Sr4TaNbO9 (P3c1)

This crystal was modelled from Mg4Ta2O9 (P-3c1) by replacing 50% of the Ta by Nb in an ordered pattern, then replacing Mg by Sr.

Method
VASP relaxed the cell in r2SCAN, with PBE PAW potentials (O, Sr_sv, Nb_sv, Ta_pv), a 520 eV cutoff, Gaussian smearing of 0.02 eV. That geometry also served for the hybrid HSE06 (VASP). A copy was also relaxed with PBEsol (VASP).

Computing times, on virtual CPUs of a shared AMD EPYC server
Method | k-points | One run
r2SCAN (VASP) | 4×4×1 | 5.2 min on 12 CPUs
PBEsol (VASP) | 4×4×1 | 3 min on 4 CPUs
HSE06 (VASP) | 2×2×1 | 4.6 min on 16 CPUs
One run is the wall time to compute the 30-atom cell from scratch, at fixed geometry with those k-points, plus any analysis of its bands, orbitals and charges, which differs between methods.

Structure
{"space_group": "P3c1 (No. 158)", "abc_angstrom": [5.916, 5.916, 15.183], "angles": [90, 90, 120], "sites": [["O", "6d", 0.249, 0.0018, 0.2506], ["O", "6d", 0.2659, 0.311, 0.4084], ["O", "6d", 0.3099, 0.2659, 0.0923], ["Sr", "2b", 0.3333, 0.6667, 0.0278], ["Sr", "2c", 0.6667, 0.3333, 0.47], ["Sr", "2b", 0.3333, 0.6667, 0.3006], ["Sr", "2c", 0.6667, 0.3333, 0.1991], ["Nb", "2a", 0, 0, 0.1477], ["Ta", "2a", 0, 0, 0.3508]]}

Properties
Property | r2SCAN | HSE06 | PBEsol
Band gap (eV) | 4.35 | 5.53 | 3.91
Formation energy (eV/atom) | −3.226 | n/a | −3.031
Volume per atom (Å³) | 15.34 | n/a | 15.08
Harmonic-mean electron mass (m_e) | 2.724 | n/a | 2.600

In r2SCAN the gap is indirect; the valence edge is mainly O p; the conduction edge is mainly Nb d.

Stability
At 0 K, the machine-learned potential PET-OMat-S finds no imaginary vibration at the zone centre.